Relaxed structures: Ca2Sn2AsP

Superlattices of Ca2Sn2AsP and Ca2Pb2AsP were built with (100) interfaces. Each has n planes of Sn and then n of Pb, and n was varied. Each stands free: its atoms and lattice relaxed, so the two kinds of layer share one in-plane lattice. The two pure crystals are given unstrained, in the same structure.

Ca2Sn2AsP (P4mm), relaxed in PBEsol (our DFT code):
{"group": "P4mm", "cell": {"a": 4.173, "c": 8.829}, "sites": [["As", "1a", 0, 0, 0.3299], ["Ca", "1a", 0, 0, 0.9987], ["Ca", "1b", 0.5, 0.5, 0.3205], ["P", "1b", 0.5, 0.5, 0.9961], ["Sn", "1a", 0, 0, 0.619], ["Sn", "1b", 0.5, 0.5, 0.7159]]}

Ca2Sn2AsP (P4mm), relaxed in mBEEF (VASP):
{"group": "P4mm", "cell": {"a": 4.224, "c": 9.013}, "sites": [["As", "1a", 0, 0, 0.3349], ["Ca", "1a", 0, 0, 0.0002], ["Ca", "1b", 0.5, 0.5, 0.3206], ["P", "1b", 0.5, 0.5, 0.9904], ["Sn", "1a", 0, 0, 0.6189], ["Sn", "1b", 0.5, 0.5, 0.715]]}

Ca2Sn2AsP (P4mm), relaxed in HSE06 (our DFT code):
{"group": "P4mm", "cell": {"a": 4.208, "c": 8.968}, "sites": [["As", "1a", 0, 0, 0.334], ["Ca", "1a", 0, 0, 0.0013], ["Ca", "1b", 0.5, 0.5, 0.3172], ["P", "1b", 0.5, 0.5, 0.9924], ["Sn", "1a", 0, 0, 0.6183], ["Sn", "1b", 0.5, 0.5, 0.7169]]}

Ca2Sn2AsP (P4mm), relaxed in LDA (CP2K):
{"group": "P4mm", "cell": {"a": 4.139, "c": 8.709}, "sites": [["As", "1a", 0, 0, 0.3298], ["Ca", "1a", 0, 0, 0.9989], ["Ca", "1b", 0.5, 0.5, 0.322], ["P", "1b", 0.5, 0.5, 0.9953], ["Sn", "1a", 0, 0, 0.6197], ["Sn", "1b", 0.5, 0.5, 0.7144]]}

Ca2SnPbAsP (P4mm), 1 + 1 superlattice, relaxed in r2SCAN (our DFT code):
{"group": "P4mm", "cell": {"a": 4.254, "c": 9.051}, "sites": [["As", "1a", 0, 0, 0.3284], ["Ca", "1a", 0, 0, 0.0041], ["Ca", "1b", 0.5, 0.5, 0.3148], ["P", "1b", 0.5, 0.5, 0.9925], ["Pb", "1a", 0, 0, 0.6206], ["Sn", "1b", 0.5, 0.5, 0.7197]]}

Ca2SnPbAsP (P4mm), 1 + 1 superlattice, relaxed in PBEsol (our DFT code):
{"group": "P4mm", "cell": {"a": 4.207, "c": 8.969}, "sites": [["As", "1a", 0, 0, 0.3253], ["Ca", "1a", 0, 0, 0.0014], ["Ca", "1b", 0.5, 0.5, 0.3168], ["P", "1b", 0.5, 0.5, 0.9962], ["Pb", "1a", 0, 0, 0.6196], ["Sn", "1b", 0.5, 0.5, 0.7208]]}

Ca2SnPbAsP (P4mm), 1 + 1 superlattice, relaxed in mBEEF (VASP):
{"group": "P4mm", "cell": {"a": 4.254, "c": 9.146}, "sites": [["As", "1a", 0, 0, 0.3322], ["Ca", "1a", 0, 0, 0.0018], ["Ca", "1b", 0.5, 0.5, 0.312], ["P", "1b", 0.5, 0.5, 0.992], ["Pb", "1a", 0, 0, 0.6208], ["Sn", "1b", 0.5, 0.5, 0.7214]]}

Ca2SnPbAsP (P4mm), 1 + 1 superlattice, relaxed in HSE06 (our DFT code):
{"group": "P4mm", "cell": {"a": 4.244, "c": 9.105}, "sites": [["As", "1a", 0, 0, 0.3295], ["Ca", "1a", 0, 0, 0.0047], ["Ca", "1b", 0.5, 0.5, 0.3136], ["P", "1b", 0.5, 0.5, 0.992], ["Pb", "1a", 0, 0, 0.6192], ["Sn", "1b", 0.5, 0.5, 0.7211]]}

Ca2SnPbAsP (P4mm), 1 + 1 superlattice, relaxed in LDA (CP2K):
{"group": "P4mm", "cell": {"a": 4.164, "c": 8.807}, "sites": [["As", "1a", 0, 0, 0.3259], ["Ca", "1a", 0, 0, 0.0009], ["Ca", "1b", 0.5, 0.5, 0.3198], ["P", "1b", 0.5, 0.5, 0.9953], ["Pb", "1a", 0, 0, 0.6203], ["Sn", "1b", 0.5, 0.5, 0.7179]]}

Ca2SnPbAsP (Pm), 2 + 2 superlattice, relaxed in PBEsol (our DFT code):
{"group": "Pm", "cell": {"a": 8.394, "b": 4.215, "c": 8.97, "beta": 90.02}, "sites": [["As", "1a", 0.0009, 0, 0.6747], ["As", "1a", 0.5, 0, 0.6682], ["Ca", "1a", 0.5007, 0, 0.9973], ["Ca", "1a", 0.9985, 0, 0.9981], ["Ca", "1b", 0.2497, 0.5, 0.6845], ["Ca", "1b", 0.7512, 0.5, 0.6833], ["P", "1b", 0.2504, 0.5, 0.0047], ["P", "1b", 0.749, 0.5, 0.9992], ["Pb", "1a", 0.0107, 0, 0.3811], ["Pb", "1b", 0.74, 0.5, 0.2849], ["Sn", "1a", 0.4874, 0, 0.3836], ["Sn", "1b", 0.2616, 0.5, 0.2802]]}

Ca2Pb2AsP (P4mm), relaxed in PBEsol (our DFT code):
{"group": "P4mm", "cell": {"a": 4.23, "c": 9.147}, "sites": [["As", "1a", 0, 0, 0.3257], ["Ca", "1a", 0, 0, 0.0057], ["Ca", "1b", 0.5, 0.5, 0.3123], ["P", "1b", 0.5, 0.5, 0.0012], ["Pb", "1a", 0, 0, 0.6143], ["Pb", "1b", 0.5, 0.5, 0.721]]}

Ca2Pb2AsP (P4mm), relaxed in mBEEF (VASP):
{"group": "P4mm", "cell": {"a": 4.28, "c": 9.281}, "sites": [["As", "1a", 0, 0, 0.3322], ["Ca", "1a", 0, 0, 0.0041], ["Ca", "1b", 0.5, 0.5, 0.3105], ["P", "1b", 0.5, 0.5, 0.9966], ["Pb", "1a", 0, 0, 0.6161], ["Pb", "1b", 0.5, 0.5, 0.7205]]}

Ca2Pb2AsP (P4mm), relaxed in HSE06 (our DFT code):
{"group": "P4mm", "cell": {"a": 4.271, "c": 9.278}, "sites": [["As", "1a", 0, 0, 0.3302], ["Ca", "1a", 0, 0, 0.009], ["Ca", "1b", 0.5, 0.5, 0.3086], ["P", "1b", 0.5, 0.5, 0.9969], ["Pb", "1a", 0, 0, 0.6146], ["Pb", "1b", 0.5, 0.5, 0.7208]]}

Ca2Pb2AsP (P4mm), relaxed in LDA (CP2K):
{"group": "P4mm", "cell": {"a": 4.185, "c": 8.922}, "sites": [["As", "1a", 0, 0, 0.3266], ["Ca", "1a", 0, 0, 0.0035], ["Ca", "1b", 0.5, 0.5, 0.3165], ["P", "1b", 0.5, 0.5, 0.9993], ["Pb", "1a", 0, 0, 0.6171], ["Pb", "1b", 0.5, 0.5, 0.7171]]}
